Relaxed structures: SiC

Biaxial strain was applied to SiC in the (11-20) plane. Positive strain is tensile. The atoms and the rest of the lattice relaxed, so that the only stress is the imposed one.

SiC (P63mc), -2.4% biaxial strain in the (11-20) plane, relaxed in PBEsol:
{"group": "Cmc2_1", "cell": {"a": 3.11, "b": 5.205, "c": 14.744}, "sites": [["C", "4a", 0, 0.0099, 0.374], ["C", "4a", 0, 0.33, 0.0412], ["C", "4a", 0, 0.3301, 0.7077], ["Si", "4a", 0, 0.0069, 0.5], ["Si", "4a", 0, 0.3272, 0.8334], ["Si", "4a", 0, 0.3329, 0.1669]]}

SiC (P63mc), -1.2% biaxial strain in the (11-20) plane, relaxed in PBEsol:
{"group": "Cmc2_1", "cell": {"a": 3.093, "b": 5.269, "c": 14.926}, "sites": [["C", "4a", 0, 0.0044, 0.3742], ["C", "4a", 0, 0.3319, 0.7078], ["C", "4a", 0, 0.3319, 0.0414], ["Si", "4a", 0, 0.0031, 0.4999], ["Si", "4a", 0, 0.3306, 0.8332], ["Si", "4a", 0, 0.3332, 0.1667]]}

SiC (P63mc), +1.2% biaxial strain in the (11-20) plane, relaxed in PBEsol:
{"group": "Cmc2_1", "cell": {"a": 3.067, "b": 5.397, "c": 15.288}, "sites": [["C", "4a", 0, 0.0035, 0.3745], ["C", "4a", 0, 0.3344, 0.5416], ["C", "4a", 0, 0.3345, 0.2081], ["Si", "4a", 0, 0.0024, 0.4996], ["Si", "4a", 0, 0.3335, 0.6664], ["Si", "4a", 0, 0.3355, 0.3329]]}
